Tetragonal V5Mo4Rh from first principles

The starting structure is a calculated one from the Alexandria database (agm003649063).

Structure relaxed by r2SCAN in our DFT code. Also run on that structure: the hybrid HSE06 (our DFT code). Relaxed separately: PBEsol (our DFT code) and the machine-learned potential MACE-MPA-0.

Computing times, on virtual CPUs of a shared AMD EPYC server
Method | k-points | One run
r2SCAN (our DFT code) | 11×11×2 | 65 s on 1 CPU
r2SCAN (VASP) | 11×11×2 | not given
PBEsol (our DFT code) | 11×11×2 | 44 s on 1 CPU
r2SCAN+SOC (our DFT code) | 11×11×2 | 87 s on 2 CPUs
HSE06 (our DFT code) | 10×10×2 | 89 s on 6 CPUs
HSE12 (our DFT code) | 10×10×2 | 1.7 min on 6 CPUs
MACE-MPA-0 | n/a | under 1 s on 1 CPU
One run is the wall time to compute the 10-atom cell from scratch, at fixed geometry with those k-points, plus any analysis of its bands, orbitals and charges, which differs between methods.

HSE06 tends to make a metal's bands too wide and its moments too large, so a GGA is often nearer to measurement. The density of states is a broadened average over interpolated bands, and can be 20% or more from the value at the Fermi level itself.

The crystal is tetragonal (P4/mmm). Its primitive cell in fractional coordinates:
a, b, c = 3.054, 3.054, 15.201 Å; α, β, γ = 90°, 90°, 90°
V 0 0 0
V 0 0 0.2017
V 0 0 0.7983
V 0 0 0.3979
V 0 0 0.6021
Mo 0.5 0.5 0.1003
Mo 0.5 0.5 0.8997
Mo 0.5 0.5 0.3026
Mo 0.5 0.5 0.6974
Rh 0.5 0.5 0.5

Formation energy (eV/atom): r2SCAN gives −0.186, PBEsol gives −0.168, MACE-MPA-0 gives −0.173
Volume per atom (Å³): r2SCAN gives 14.18, PBEsol gives 13.89, MACE-MPA-0 gives 14.44
Bulk modulus (GPa): PBEsol gives 244, MACE-MPA-0 gives 257
Density of states at E_F (states/eV per atom): r2SCAN gives 0.73, HSE06 gives 0.48, PBEsol gives 0.78
Shear modulus (GPa): PBEsol gives 79, MACE-MPA-0 gives 68
Debye temperature from elasticity (K): PBEsol gives 416, MACE-MPA-0 gives 389
Highest phonon at Γ (cm⁻¹): PBEsol gives 310, MACE-MPA-0 gives 308

It has no band gap in r2SCAN, and the states at the Fermi level are mainly V d and Mo d. It has none in HSE06 or HSE12 either.

At 0 K, PBEsol finds no imaginary vibration at the zone centre.